Relaxed structures: CsTmS2

Biaxial strain was applied to CsTmS2 in the (0001) plane. Positive strain is tensile. Indices refer to the conventional cell of the ordered crystal (R-3m). The atoms and the rest of the lattice relaxed, so that the only stress is the imposed one.

CsTmS2 (R-3m), -1% biaxial strain in the (0001) plane, spin-polarized, relaxed in PBEsol (VASP):
{"group": "R-3m", "cell": {"a": 3.984, "c": 23.752}, "sites": [["Cs", "3a", 0, 0, 0], ["S", "6c", 0, 0, 0.227], ["Tm", "3b", 0, 0, 0.5]]}

CsTmS2 (R-3m), +1% biaxial strain in the (0001) plane, spin-polarized, relaxed in PBEsol (VASP):
{"group": "R-3m", "cell": {"a": 4.064, "c": 23.465}, "sites": [["Cs", "3a", 0, 0, 0], ["S", "6c", 0, 0, 0.2262], ["Tm", "3b", 0, 0, 0.5]]}

CsTmS2 (R-3m), +2% biaxial strain in the (0001) plane, spin-polarized, relaxed in PBEsol (VASP):
{"group": "R-3m", "cell": {"a": 4.104, "c": 23.323}, "sites": [["Cs", "3a", 0, 0, 0], ["S", "6c", 0, 0, 0.2259], ["Tm", "3b", 0, 0, 0.5]]}

CsTmS2 (R-3m), +2% biaxial strain in the (0001) plane, other dimensions held, spin-polarized, relaxed in PBEsol (VASP):
{"group": "R-3m", "cell": {"a": 4.104, "c": 23.604}, "sites": [["Cs", "3a", 0, 0, 0], ["S", "6c", 0, 0, 0.2261], ["Tm", "3b", 0, 0, 0.5]]}
